Relaxed structures: SiSSe

Sheets with different numbers of (0001) layers were taken from layered SiSSe, stacked as in the bulk. Each sheet stands free in vacuum, and its atoms and in-plane lattice relaxed.

A sheet of SiSSe (P3m1), 1 layer, relaxed in PBE+D3(BJ) (Quantum ESPRESSO):
3
Lattice="3.3747 0 0 -1.6874 2.9226 0 0 0 15.7572" pbc="T T F"
Se 0 0 6.497
Si 0 1.948 7.955
S 1.687 0.974 9.259

A sheet of SiSSe (P3m1), 2 layers, relaxed in PBE+D3(BJ) (Quantum ESPRESSO):
6
Lattice="3.3734 0 0 -1.6867 2.9214 0 0 0 21.635" pbc="T T F"
Se 0 0 6.492
Si 0 1.948 7.95
S 1.687 0.974 9.251
Se 0 0 12.382
Si 0 1.948 13.839
S 1.687 0.974 15.143

A sheet of SiSSe (P3m1), 3 layers, relaxed in PBE+D3(BJ) (Quantum ESPRESSO):
9
Lattice="3.3728 0 0 -1.6864 2.921 0 0 0 27.5129" pbc="T T F"
Se 0 0 6.489
Si 0 1.947 7.947
S 1.686 0.974 9.248
Se 0 0 12.377
Si 0 1.947 13.833
S 1.686 0.974 15.135
Se 0 0 18.263
Si 0 1.947 19.72
S 1.686 0.974 21.024
